Relaxed structures: SnReS4

One point defect at a time was put into SnReS4: S vacancy (next to 3 Sn); Sn vacancy. The perfect cell has 24 atoms. Its lattice was held, and the atoms relaxed.

A neutral S vacancy (next to 3 Sn) in SnReS4 (P-6m2), 24-atom cell, relaxed in PBE+D3(BJ) (GPAW):
{"group": "P3m1", "cell": {"a": 6.824, "c": 11.649}, "sites": [["Re", "1a", 0, 0, 0.502], ["Re", "3d", 0.5027, 0.0053, 0.5005], ["S", "1a", 0, 0, 0.1549], ["S", "1b", "1/3", "2/3", 0.3801], ["S", "1b", "1/3", "2/3", 0.6199], ["S", "3d", 0.0028, 0.5014, 0.856], ["S", "3d", 0.3305, 0.1653, 0.379], ["S", "3d", 0.3326, 0.1663, 0.6227], ["S", "3d", 0.5011, 0.0023, 0.1368], ["Sn", "1b", "1/3", "2/3", 0.9991], ["Sn", "3d", 0.3207, 0.1603, 0.9999]]}

A neutral Sn vacancy in SnReS4 (P-6m2), 24-atom cell, relaxed in PBE+D3(BJ) (GPAW):
{"group": "P-6m2", "cell": {"a": 6.824, "c": 11.649}, "sites": [["Re", "1b", 0, 0, 0.5], ["Re", "3k", 0.0145, 0.5073, 0.5], ["S", "2g", 0, 0, 0.1398], ["S", "2h", "1/3", "2/3", 0.3731], ["S", "6n", 0.0081, 0.5041, 0.1379], ["S", "6n", 0.3367, 0.1684, 0.3788], ["Sn", "3j", 0.3358, 0.1679, 0]]}
